Tetragonal Ta3V3In2 from first principles

This crystal was derived from Ta3In (P4/mmm) by replacing 50% of the Ta by Nb in an ordered pattern, then replacing Nb by V.

Structure relaxed by r2SCAN in a DFT program. Relaxed separately: the hybrid HSE06, PBEsol and the machine-learned potential MACE-MPA-0.

Computing times, on virtual CPUs of a shared AMD EPYC server
Method | k-points | One run
r2SCAN | 8×8×8 | 77 s on 1 CPU
PBEsol | 8×8×8 | 65 s on 1 CPU
r2SCAN+SOC | 8×8×8 | 78 s on 2 CPUs
HSE06 | 7×7×7 | 44 s on 8 CPUs
MACE-MPA-0 | n/a | under 1 s on 1 CPU
PBEsol+DMFT (w2dynamics) | 8×8×8 | not given
One run is the wall time to compute the 8-atom cell from scratch, at fixed geometry with those k-points, plus any analysis of its bands, orbitals and charges, which differs between methods. DMFT's k-points and times are for primitive cells, which can have fewer atoms, and one run covers its bands and all the iterations of its loop.

HSE06 tends to make a metal's bands too wide and its moments too large, so a GGA is often nearer to measurement. The density of states is a broadened average over interpolated bands, and can be 20% or more from the value at the Fermi level itself.

Tetragonal, I4mm (No. 107), with a = 4.670 Å, c = 12.535 Å
In 4b (0, 1/2, 0.2465)
Ta 4b (0, 1/2, 0.0030), 2a (0, 0, 0.8851)
V 2a (0, 0, 0.1113), 2a (0, 0, 0.6119), 2a (0, 0, 0.3927)

At 0 K, PBEsol finds no imaginary vibration at the zone centre.

Property | r2SCAN | HSE06 | PBEsol | MACE-MPA-0
Formation energy (eV/atom) | 0.018 | 0.021 | 0.036 | 0.069
Volume per atom (Å³) | 17.09 | 17.00 | 16.75 | 17.35
Bulk modulus (GPa) | 155 | n/a | 157 | 153
Density of states at E_F (states/eV per atom) | 0.66 | 0.52 | 0.68 | n/a
Shear modulus (GPa) | 80 | n/a | 79 | 60
Debye temperature from elasticity (K) | 343 | n/a | 341 | 301
Highest phonon at Γ (cm⁻¹) | n/a | n/a | 253 | 196

It has no band gap in r2SCAN, and the states at the Fermi level are mainly V d. It has none in HSE06 either. Dynamical mean-field theory (PBEsol+DMFT in w2dynamics; U = 4.9 eV and J = 0.64 eV on V d) describes the paramagnet at 600 K. Such results depend on U and J. The paramagnet is a Fermi liquid. It has a mass enhancement of 1.3 and no large unscreened d moment.